Relaxed structures: Li7TaO6

Shear strain was applied to Li7TaO6 between [11-20] and [1-100]. The strain is the decrease of the right angle between them, in hundredths of a radian. Only the atoms relaxed in the strained cells.

Li7TaO6 (R3), relaxed in HSE06 (VASP):
{"group": "R3", "cell": {"a": 5.517, "c": 14.57}, "sites": [["Li", "3a", 0, 0, 0.9986], ["Li", "9b", 0.0052, 0.3895, 0.4613], ["Li", "9b", 0.0164, 0.7296, 0.5634], ["O", "9b", 0.0492, 0.6761, 0.0942], ["O", "9b", 0.0563, 0.3545, 0.9317], ["Ta", "3a", 0, 0, 0.347]]}

Li7TaO6 (R3), relaxed in vdW-DF-C09 (SIESTA):
{"group": "R3", "cell": {"a": 5.6, "c": 14.557}, "sites": [["Li", "3a", 0, 0, 0.0008], ["Li", "9b", 0.008, 0.3923, 0.4594], ["Li", "9b", 0.0166, 0.7325, 0.5653], ["O", "9b", 0.0506, 0.677, 0.0935], ["O", "9b", 0.0572, 0.3552, 0.9319], ["Ta", "3a", 0, 0, 0.3464]]}

Li7TaO6 (R3), +1.5% shear strain between [11-20] and [1-100], relaxed in HSE06 (VASP):
14
Lattice="2.7466 -1.572 4.8562 0.0239 3.1853 4.8562 -2.7705 -1.6134 4.8562" pbc="T T T"
Li -2.756 -1.597 4.876
O 0.94 -1.853 5.84
O -2.083 0.087 5.859
O 1.148 1.78 5.857
Li -0.848 -1.302 6.371
Li 1.537 -0.066 6.355
Li -0.684 1.363 6.357
Li 1.07 -1.828 7.834
Li -2.136 -0.038 7.851
Li 1.055 1.872 7.86
O 1.586 0.038 8.33
O -0.838 1.348 8.337
O -0.765 -1.415 8.352
Ta 0.002 -0.002 9.513

Li7TaO6 (R3), +1.5% shear strain between [11-20] and [1-100], relaxed in PBEsol (VASP):
14
Lattice="2.7537 -1.576 4.852 0.024 3.1935 4.852 -2.7777 -1.6175 4.852" pbc="T T T"
Li -2.759 -1.6 4.856
O 0.945 -1.854 5.836
O -2.086 0.083 5.856
O 1.148 1.785 5.855
Li 1.54 -0.065 6.34
Li -0.686 1.365 6.344
Li -0.847 -1.307 6.363
Li 1.078 -1.825 7.834
Li -2.14 -0.044 7.849
Li 1.048 1.877 7.863
O -0.768 -1.424 8.347
O 1.594 0.04 8.323
O -0.845 1.353 8.331
Ta 0.002 -0.002 9.51

Li7TaO6 (R3), +1.5% shear strain between [11-20] and [1-100], relaxed in r2SCAN (VASP):
14
Lattice="2.7444 -1.5707 4.8587 0.0239 3.1828 4.8587 -2.7683 -1.6121 4.8587" pbc="T T T"
Li -2.759 -1.607 4.859
O 0.942 -1.843 5.849
O -2.076 0.082 5.867
O 1.141 1.777 5.866
Li -0.849 -1.301 6.369
Li 1.54 -0.066 6.363
Li -0.685 1.368 6.366
Li 1.063 -1.822 7.837
Li -2.125 -0.047 7.853
Li 1.046 1.876 7.864
O 1.596 0.043 8.335
O -0.842 1.351 8.339
O -0.765 -1.42 8.352
Ta 0.004 -0.002 9.523

Li7TaO6 (R3), +1.5% shear strain between [11-20] and [1-100], relaxed in vdW-DF-C09 (SIESTA):
14
Lattice="2.7882 -1.5958 4.8519 0.0243 3.2335 4.8519 -2.8124 -1.6378 4.8519" pbc="T T T"
Li -2.798 -1.621 4.842
O 0.954 -1.884 5.828
O 1.171 1.809 5.848
O -2.117 0.093 5.851
Li -0.854 -1.307 6.341
Li 1.545 -0.068 6.319
Li -0.684 1.369 6.321
Li 1.102 -1.857 7.853
Li -2.178 -0.051 7.872
Li 1.061 1.914 7.884
O 1.605 0.042 8.334
O -0.851 1.36 8.339
O -0.771 -1.434 8.358
Ta 0.002 -0.002 9.513

Li7TaO6 (R3), +3% shear strain between [11-20] and [1-100], relaxed in HSE06 (VASP):
14
Lattice="2.7347 -1.5513 4.8562 0.0478 3.1853 4.8562 -2.7825 -1.6341 4.8562" pbc="T T T"
Li -2.742 -1.597 4.872
O 0.921 -1.846 5.828
O -2.075 0.072 5.865
O 1.163 1.799 5.863
Li 1.535 -0.055 6.343
Li -0.857 -1.315 6.388
Li -0.668 1.357 6.352
Li 1.054 -1.818 7.821
Li -2.142 -0.05 7.851
Li 1.063 1.882 7.875
O 1.577 0.031 8.318
O -0.843 1.338 8.336
O -0.774 -1.428 8.366
Ta 0.004 -0.003 9.514

Li7TaO6 (R3), +3% shear strain between [11-20] and [1-100], relaxed in PBEsol (VASP):
14
Lattice="2.7417 -1.5553 4.852 0.0479 3.1935 4.852 -2.7896 -1.6383 4.852" pbc="T T T"
Li -2.749 -1.601 4.854
O 0.926 -1.846 5.824
O -2.078 0.069 5.862
O 1.163 1.804 5.861
Li 1.539 -0.054 6.331
Li -0.67 1.358 6.339
Li -0.857 -1.32 6.378
Li 1.061 -1.816 7.82
Li -2.144 -0.056 7.851
Li 1.056 1.887 7.877
O 1.585 0.033 8.312
O -0.849 1.343 8.328
O -0.777 -1.437 8.36
Ta 0.003 -0.004 9.51

Li7TaO6 (R3), +3% shear strain between [11-20] and [1-100], relaxed in r2SCAN (VASP):
14
Lattice="2.7325 -1.5501 4.8587 0.0477 3.1828 4.8587 -2.7803 -1.6327 4.8587" pbc="T T T"
Li -2.735 -1.601 4.857
O 0.924 -1.836 5.836
O -2.068 0.067 5.874
O 1.155 1.794 5.873
Li 1.54 -0.052 6.35
Li -0.86 -1.32 6.387
Li -0.671 1.359 6.361
Li 1.053 -1.805 7.817
Li -2.132 -0.062 7.855
Li 1.05 1.883 7.883
O 1.584 0.035 8.321
O -0.85 1.342 8.341
O -0.774 -1.433 8.366
Ta 0.005 -0.004 9.523

Li7TaO6 (R3), +3% shear strain between [11-20] and [1-100], relaxed in vdW-DF-C09 (SIESTA):
14
Lattice="2.7761 -1.5748 4.8519 0.0485 3.2335 4.8519 -2.8246 -1.6588 4.8519" pbc="T T T"
Li -2.785 -1.625 4.839
O 0.935 -1.875 5.815
O -2.108 0.079 5.857
O 1.187 1.829 5.856
Li 1.542 -0.057 6.306
Li -0.667 1.363 6.314
Li -0.862 -1.321 6.359
Li 1.086 -1.847 7.839
Li -2.183 -0.062 7.871
Li 1.067 1.924 7.901
O 1.596 0.034 8.323
O -0.856 1.349 8.336
O -0.781 -1.448 8.372
Ta 0.003 -0.004 9.514

Li7TaO6 (R3), +4.5% shear strain between [11-20] and [1-100], relaxed in HSE06 (VASP):
14
Lattice="2.7228 -1.5306 4.8562 0.0717 3.1853 4.8562 -2.7944 -1.6547 4.8562" pbc="T T T"
Li -2.729 -1.6 4.867
O 0.902 -1.838 5.816
O -2.066 0.058 5.871
O 1.178 1.817 5.869
Li 1.535 -0.043 6.333
Li -0.652 1.351 6.349
Li -0.866 -1.328 6.402
Li 1.035 -1.808 7.806
Li -2.146 -0.063 7.853
Li 1.07 1.893 7.888
O 1.568 0.025 8.307
O -0.848 1.328 8.336
O -0.783 -1.44 8.378
Ta 0.006 -0.005 9.515

Li7TaO6 (R3), +4.5% shear strain between [11-20] and [1-100], relaxed in PBEsol (VASP):
14
Lattice="2.7298 -1.5345 4.852 0.0719 3.1935 4.852 -2.8016 -1.659 4.852" pbc="T T T"
Li -2.735 -1.601 4.849
O 0.907 -1.838 5.811
O -2.069 0.055 5.868
O 1.178 1.822 5.867
Li 1.539 -0.042 6.321
Li -0.653 1.351 6.334
Li -0.867 -1.334 6.393
Li 1.043 -1.806 7.805
Li -2.148 -0.068 7.853
Li 1.064 1.898 7.893
O 1.576 0.026 8.301
O -0.855 1.333 8.327
O -0.785 -1.449 8.373
Ta 0.004 -0.005 9.511

Li7TaO6 (R3), +4.5% shear strain between [11-20] and [1-100], relaxed in r2SCAN (VASP):
14
Lattice="2.7206 -1.5294 4.8587 0.0716 3.1828 4.8587 -2.7922 -1.6534 4.8587" pbc="T T T"
Li -2.731 -1.608 4.857
O 0.906 -1.829 5.825
O -2.059 0.053 5.878
O 1.171 1.814 5.877
Li 1.538 -0.04 6.333
Li -0.873 -1.333 6.407
Li -0.649 1.35 6.358
Li 1.037 -1.8 7.81
Li -2.14 -0.066 7.857
Li 1.06 1.894 7.894
O 1.575 0.03 8.308
O -0.851 1.331 8.337
O -0.783 -1.445 8.38
Ta 0.008 -0.005 9.523

Li7TaO6 (R3), +4.5% shear strain between [11-20] and [1-100], relaxed in vdW-DF-C09 (SIESTA):
14
Lattice="2.7639 -1.5537 4.8519 0.0728 3.2335 4.8519 -2.8367 -1.6798 4.8519" pbc="T T T"
Li -2.773 -1.629 4.838
O 0.916 -1.866 5.801
O -2.098 0.065 5.864
O 1.203 1.849 5.863
Li 1.541 -0.045 6.297
Li -0.651 1.357 6.309
Li -0.871 -1.334 6.376
Li 1.068 -1.838 7.824
Li -2.188 -0.073 7.871
Li 1.073 1.936 7.917
O 1.587 0.025 8.313
O -0.859 1.339 8.333
O -0.79 -1.46 8.385
Ta 0.004 -0.006 9.514
